Sc2HfGa (P4/mmm)

The starting structure is a calculated one from the Alexandria database (agm001136483).

Method
The DFT code relaxed the cell in r2SCAN, with the DFT code's soft PAW datasets, plane waves to 500 eV, Gaussian smearing of 0.1 eV. A copy was also relaxed with the hybrid HSE06.

Computing times, on virtual CPUs of a shared AMD EPYC server
Method | k-points | One run
r2SCAN | 12×12×5 | 28 s on 1 CPU
r2SCAN+SOC | 12×12×5 | 81 s on 1 CPU
HSEsol | 10×10×4 | 35 s on 4 CPUs
HSE06 | 10×10×4 | 37 s on 4 CPUs
One run is the wall time to compute the 4-atom cell from scratch, at fixed geometry with those k-points, plus any analysis of its bands, orbitals and charges, which differs between methods.

The plasma energy is the unscreened one, from the bands' slopes on the Fermi surface, which was sampled on a fine grid of its own, and not on the k-mesh. It is not the plasmon's energy, which is shifted by transitions between bands. Among metals that have been measured, Drude fits to optical data mostly come within 10% of such values for simple and noble metals. They are up to about 40% lower for transition metals and their compounds, and lower still for strongly correlated ones. The mean over directions is a root mean square, and can be far from the value in any one direction: here the values in the basal plane and along c differ by a factor of up to 1.6. Spin-orbit coupling can matter with Hf: in tests on metals with 5d elements, it lowered the plasma energy by 5% typically and 17% at most. The resistivity is only the part that phonons cause in a perfect, ordered crystal, by the Boltzmann equation with harmonic phonons and no thermal expansion. In tests, half of 74 compounds measured 1.1 to 2 times r2SCAN's value, or 1.2 to 2.1 times PBEsol's, in part from their defects. A quarter measured more, carbides often several times as much, and a few about a third less than was computed. Spin-orbit coupling is left out, and can matter with Hf: in tests with Ta, W, Re, Ir and Pt, leaving it out put the resistivity 4 to 36% low. The mean over directions is the inverse of the mean conductivity, and is near a polycrystal's value. HSE06 tends to make a metal's bands too wide and its moments too large, so a GGA is often nearer to measurement.

Structure
The crystal is tetragonal (P4/mmm). Its primitive cell in POSCAR format:
Sc2HfGa
1.0
3.2308 0 0
0 3.2308 0
0 0 8.0379
Sc Ga Hf
2 1 1
Direct
0 0 0.2744
0 0 0.7256
0.5 0.5 0.5
0.5 0.5 0

Properties
Formation energy (eV/atom): r2SCAN gives −0.331, HSE06 gives −0.323
Volume per atom (Å³): r2SCAN gives 20.98, HSE06 gives 21.21
Resistivity from phonons at 300 K (mean over directions), in μΩ cm: r2SCAN gives 45.9
Drude plasma energy (mean over directions), in eV: r2SCAN gives 3.85

It has no band gap in r2SCAN, and the states at the Fermi level are mainly Sc d and Hf d. It has none in HSEsol or HSE06 either.

Stability
At 0 K, r2SCAN finds no imaginary vibration in a supercell of 128 atoms.